Crystal record: Al4SbAs3 (P21)

Al4SbAs3 was built from GaAs (Pa-3) by replacing Ga by Al, then replacing 25% of the As by Sb in an ordered pattern.

How was it computed?
Structure relaxed by r2SCAN in our DFT code. Also run on that structure: the hybrid HSE06 (VASP). Relaxed separately: PBEsol (our DFT code).

Computing times, on virtual CPUs of a shared AMD EPYC server
Method | k-points | One run
r2SCAN (our DFT code) | 4×4×4 | 2.2 min on 1 CPU
PBEsol (our DFT code) | 4×4×4 | 94 s on 1 CPU
r2SCAN+D4 (our DFT code) | 4×4×4 | 83 s on 4 CPUs
HSE06 (VASP) | 2×2×2 | not given
HSE03 (VASP) | 2×2×2 | not given
One run is the wall time to compute the 16-atom cell from scratch, at fixed geometry with those k-points, plus any analysis of its bands, orbitals and charges, which differs between methods.

Spin-orbit coupling is left out of the properties listed below, though the crystal holds Sb.

Where are the atoms?
The crystal is monoclinic, P21 (No. 4), with a = 7.119 Å, b = 7.117 Å, c = 7.120 Å, β = 90.1°. Its sites are Al 2a (0.098, 0.341, 0.846), 2a (0.398, 0.667, 0.178), 2a (0.402, 0.144, 0.350), 2a (0.073, 0.842, 0.649); As 2a (0.099, 0.649, 0.357), 2a (0.389, 0.357, 0.636), 2a (0.107, 0.139, 0.145); Sb 2a (0.611, 0.360, 0.145).

What does the calculation predict?
Property | Method and value
Band gap (eV) | r2SCAN gives 0.47, HSE06 gives 0.66, PBEsol gives 0.09
Formation energy (eV/atom) | r2SCAN gives −0.353, PBEsol gives −0.229
Volume per atom (Å³) | r2SCAN gives 22.54, PBEsol gives 22.17
Bulk modulus (GPa) | PBEsol gives 65

In r2SCAN the gap is direct; the valence edge is mainly As p and Sb p; the conduction edge is mainly Al p and Al s.

What is known of its stability?
At 0 K, r2SCAN finds no imaginary vibration at the zone centre. Its r2SCAN energy of mixing from AlAs and AlSb in the Pa-3 structure is +22 meV/atom.